Relaxed structures: SrPdPO5

One point defect at a time was put into SrPdPO5: O vacancy (site 3 of 3); Li interstitial. The perfect cell has 32 atoms. Its lattice was held, and the atoms relaxed.

A neutral O vacancy (site 3 of 3) in SrPdPO5 (C2/c), 32-atom cell, relaxed in r2SCAN:
31
Lattice="6.445 0 -0.0112 -0.4984 -5.2438 -6.1526 -0.4984 5.2438 -6.1526" pbc="T T T"
O 1.052 -0.495 -11.708
O 4.729 -0.953 -10.921
Pd 3.513 -0.491 -9.57
O -0.038 0.6 -8.786
O 4.432 -2.751 -8.423
O 1.312 2.603 -8.163
O 2.941 0.331 -8.004
Sr 3.516 3.577 -7.752
P 3.399 -3.616 -7.693
P 0.28 1.592 -7.662
Sr 0.092 -1.658 -7.595
O 5.49 2.293 -7.104
O 2.353 -2.795 -6.963
O 4.077 -4.576 -6.649
O 0.799 0.752 -6.404
Pd -0.451 -5.202 -6.154
Pd 2.675 -0.06 -6.174
O 4.647 -0.661 -5.748
O 3.071 2.702 -5.422
O -0.09 -2.395 -5.252
Sr 5.356 1.713 -4.679
P 2.175 3.653 -4.66
P 5.263 -1.566 -4.617
Sr 2.013 -3.371 -4.482
O 2.106 -0.784 -4.536
O 4.222 -2.425 -3.929
O 1.188 2.981 -3.747
O 5.852 -0.581 -3.538
Pd 1.343 0.077 -3.058
O 3.275 0.68 -2.624
O 0.698 0.928 -1.514

A neutral O vacancy (site 3 of 3) in SrPdPO5 (C2/c), 32-atom cell, relaxed in PBEsol:
31
Lattice="6.4119 0 -0.0049 -0.5018 -5.2297 -6.1588 -0.5018 5.2297 -6.1588" pbc="T T T"
O 1.028 -0.463 -11.71
O 4.686 -0.945 -10.923
Pd 3.483 -0.474 -9.576
O -0.059 0.574 -8.806
O 4.42 -2.765 -8.432
O 1.316 2.575 -8.186
O 2.921 0.318 -8
Sr 3.49 3.558 -7.75
P 3.381 -3.629 -7.695
P 0.271 1.569 -7.677
Sr 0.089 -1.667 -7.609
O 5.451 2.286 -7.105
O 2.331 -2.807 -6.954
O 4.063 -4.602 -6.65
O 0.779 0.722 -6.41
Pd -0.443 -5.192 -6.151
Pd 2.646 -0.062 -6.176
O 4.605 -0.627 -5.758
O 3.052 2.704 -5.436
O -0.09 -2.368 -5.266
Sr 5.329 1.733 -4.69
P 5.226 -1.534 -4.619
P 2.175 3.667 -4.646
Sr 1.99 -3.352 -4.482
O 2.08 -0.776 -4.54
O 4.181 -2.393 -3.921
O 1.17 2.978 -3.745
O 5.821 -0.539 -3.54
Pd 1.333 0.078 -3.056
O 3.253 0.644 -2.62
O 0.704 0.913 -1.506

A neutral Li interstitial in SrPdPO5 (C2/c), 32-atom cell, relaxed in r2SCAN:
33
Lattice="6.445 0 -0.0112 -0.4984 -5.2438 -6.1526 -0.4984 5.2438 -6.1526" pbc="T T T"
O 4.736 -0.882 -10.754
Li 5.118 1.509 -10.423
O 2.091 -0.657 -9.622
Pd 4.012 -0.107 -9.151
O -0.516 0.71 -8.855
O 4.498 -2.791 -8.352
O 1.231 2.404 -8.406
P 3.45 -3.636 -7.657
Sr 0.224 -1.759 -7.705
O 3.348 0.84 -7.664
P 0.147 1.598 -7.713
Sr 3.351 3.504 -7.634
O 2.373 -2.79 -7
O 5.552 2.467 -7.046
O 0.721 0.603 -6.651
O 4.062 -4.528 -6.506
Pd 2.668 0.023 -6.128
Pd -0.481 5.214 -6.148
O 4.646 -0.56 -5.703
O 1.442 4.624 -5.695
O 3.077 2.814 -5.272
O -0.062 -2.319 -5.227
Sr 2.202 -3.452 -4.633
P 5.318 -1.409 -4.604
O 2.075 -0.822 -4.557
Sr 5.243 1.816 -4.627
P 2.011 3.654 -4.597
O 4.34 -2.364 -3.896
O 0.943 2.808 -3.94
O 5.914 -0.454 -3.545
Pd 1.418 0.048 -3.024
O 3.357 0.611 -2.557
O 0.714 0.883 -1.493

A neutral Li interstitial in SrPdPO5 (C2/c), 32-atom cell, relaxed in PBEsol:
33
Lattice="6.4119 0 -0.0049 -0.5018 -5.2297 -6.1588 -0.5018 5.2297 -6.1588" pbc="T T T"
O 4.701 -0.877 -10.759
Li 5.088 1.516 -10.428
O 2.071 -0.629 -9.626
Pd 3.98 -0.103 -9.16
O -0.526 0.68 -8.868
O 4.473 -2.799 -8.366
O 1.226 2.381 -8.423
P 3.424 -3.647 -7.66
Sr 0.215 -1.772 -7.714
O 3.323 0.834 -7.67
P 0.139 1.573 -7.72
Sr 3.321 3.475 -7.633
O 2.339 -2.798 -7
O 5.508 2.446 -7.038
O 0.716 0.571 -6.654
O 4.036 -4.535 -6.496
Pd 2.648 0.022 -6.132
Pd -0.484 5.203 -6.149
O 4.607 -0.526 -5.705
O 1.426 4.631 -5.707
O 3.067 2.817 -5.279
O -0.058 -2.297 -5.243
Sr 2.196 -3.425 -4.639
P 5.288 -1.383 -4.604
O 2.06 -0.816 -4.56
Sr 5.212 1.828 -4.627
P 1.996 3.661 -4.599
O 4.31 -2.341 -3.884
O 0.925 2.811 -3.933
O 5.889 -0.415 -3.547
Pd 1.409 0.046 -3.024
O 3.335 0.57 -2.551
O 0.707 0.875 -1.493
